Crystal record: Ti5MoAu2 (P-4m2)

This crystal was modelled from Ti5VAu2 (P-4m2) by replacing V by Mo.

The geometry is from r2SCAN (our DFT code, 500 eV cutoff) under symmetry constraints. Values from the hybrid HSE06 (our DFT code) and PBEsol (our DFT code) follow a separate relaxation.

Computing times, on virtual CPUs of a shared AMD EPYC server
Method | k-points | One run
r2SCAN (our DFT code) | 7×7×7 | 57 s on 1 CPU
PBEsol (our DFT code) | 7×7×7 | 38 s on 1 CPU
r2SCAN+D3(BJ)-ATM (our DFT code) | 7×7×7 | 37 s on 1 CPU
mBEEF (VASP) | 7×7×7 | not given
HSE06 (our DFT code) | 6×6×6 | 1.8 min on 4 CPUs
One run is the wall time to compute the 8-atom cell from scratch, at fixed geometry with those k-points, plus any analysis of its bands, orbitals and charges, which differs between methods.

The resistivity is only the part that phonons cause in a perfect, ordered crystal, by the Boltzmann equation with harmonic phonons and no thermal expansion. In tests, half of 74 compounds measured 1.1 to 2 times r2SCAN's value, or 1.2 to 2.1 times PBEsol's, in part from their defects. A quarter measured more, carbides often several times as much, and a few about a third less than was computed. Spin-orbit coupling is left out, and can matter with Au: in tests with Ta, W, Re, Ir and Pt, leaving it out put the resistivity 4 to 36% low. The mean over directions is the inverse of the mean conductivity, and is near a polycrystal's value. HSE06 tends to make a metal's bands too wide and its moments too large, so a GGA is often nearer to measurement. The density of states is a broadened average over interpolated bands, and can be 20% or more from the value at the Fermi level itself.

The crystal is tetragonal (P-4m2). Its primitive cell in fractional coordinates:
a, b, c = 5.071, 5.071, 5.054 Å; α, β, γ = 90°, 90°, 90°
Ti 0 0 0
Ti 0.5 0.2487 0.2605
Ti 0.2487 0.5 0.7395
Ti 0.5 0.7513 0.2605
Ti 0.7513 0.5 0.7395
Mo 0 0 0.5
Au 0.5 0 0.7649
Au 0 0.5 0.2351

Property | r2SCAN | HSE06 | PBEsol
Formation energy (eV/atom) | −0.352 | −0.299 | −0.371
Volume per atom (Å³) | 16.25 | 16.13 | 15.87
Resistivity from phonons at 300 K (mean over directions), in μΩ cm | 54.2 | n/a | 45.5
Bulk modulus (GPa) | n/a | n/a | 171
Density of states at E_F (states/eV per atom) | 0.75 | 0.57 | 0.77

It has no band gap in r2SCAN, and the states at the Fermi level are mainly Ti d. It has none in HSE06 either.

At 0 K, r2SCAN finds no imaginary vibration in a supercell of 64 atoms.